Trigonal CsCrTe2 from first principles

The starting structure is a calculated one from the Alexandria database (agm002266041).

r2SCAN: meta-GGA DFT (our DFT code), gave the structure
HSE06: hybrid DFT (our DFT code), at the r2SCAN geometry
PBEsol: plane-wave DFT (our DFT code), relaxed for itself
SevenNet-0: machine-learned potential, relaxed for itself

Computing times, on virtual CPUs of a shared Intel Xeon server
Method | k-points | One run
r2SCAN (our DFT code) | 9×9×9 | 1.7 min on 2 CPUs
r2SCAN (VASP) | 9×9×9 | not given
PBEsol (our DFT code) | 9×9×9 | 82 s on 1 CPU
r2SCAN+rVV10 (our DFT code) | 9×9×9 | 92 s on 1 CPU
MS0 (VASP) | 9×9×9 | not given
HSE06 (our DFT code) | 4×4×4 | 67 s on 2 CPUs
HSEsol (our DFT code) | 4×4×4 | 72 s on 2 CPUs
SevenNet-0 | n/a | under 1 s on 1 CPU
PBEsol+DMFT (w2dynamics) | 10×10×10 | not given
One run is the wall time to compute the 4-atom cell from scratch, at fixed geometry with those k-points, plus any analysis of its bands, orbitals and charges, which differs between methods. Semilocal runs correct the energies, forces and stresses of HSE06 (our DFT code) and HSEsol (our DFT code) for a coarse k-mesh, and a single run's time leaves them out. DMFT's k-points and times are for primitive cells, which can have fewer atoms, and one run covers its bands and all the iterations of its loop.

Spin-orbit coupling is left out of the properties listed below, though the crystal holds Te. The HSE06 k-mesh is coarse, which can put its gap about 0.1 eV off. Bulk CsCrTe2 was computed with parallel spins. At its relaxed geometry under PBEsol, the lower of two antiparallel starts ends within 15 meV per magnetic atom, so the true order is left open.

The crystal is trigonal (R-3m). Its primitive cell in fractional coordinates:
a, b, c = 4.207, 4.207, 8.936 Å; α, β, γ = 90°, 103.61°, 60°
Cr 0 0.5 0.5
Te 0.5566 0.2217 0.3349
Te 0.4434 0.7783 0.6651
Cs 0 0 0

Cr has 6 Te at 2.81 Å.

At 0 K, PBEsol finds no imaginary vibration at the zone centre.

Property | Method and value
Band gap (eV) | r2SCAN gives 0.65, HSE06 gives 0.85, PBEsol gives 0.58
Formation energy (eV/atom) | r2SCAN gives −0.793, PBEsol gives −0.489, SevenNet-0 gives −0.621
Spin moment per atom (μB) | r2SCAN gives 0.75, HSE06 gives 0.75, PBEsol gives 0.75
Volume per atom (Å³) | r2SCAN gives 32.95, PBEsol gives 31.02, SevenNet-0 gives 33.85
Bulk modulus (GPa) | PBEsol gives 36, SevenNet-0 gives 26
Harmonic-mean electron mass (m_e) | r2SCAN gives 0.316, HSE06 gives 0.282, PBEsol gives 0.272
Harmonic-mean hole mass (m_e) | r2SCAN gives 0.43, HSE06 gives 0.35, PBEsol gives 0.50
Shear modulus (GPa) | PBEsol gives 21, SevenNet-0 gives 11
Debye temperature from elasticity (K) | PBEsol gives 200, SevenNet-0 gives 146

In r2SCAN the valence edge is mainly Te p. Dynamical mean-field theory (PBEsol+DMFT in w2dynamics; U = 4.5 eV and J = 0.7 eV on Cr d; a static U of 2 eV on Te p) describes the paramagnet at 600 K. Such results depend on U and J, and a gap is typically 0.6 eV off. The paramagnet is an insulator, whose states are 6% Cr d just below the gap and 39% just above. It has a gap of about 0.6 eV and unscreened d moments of up to 3.5 μB.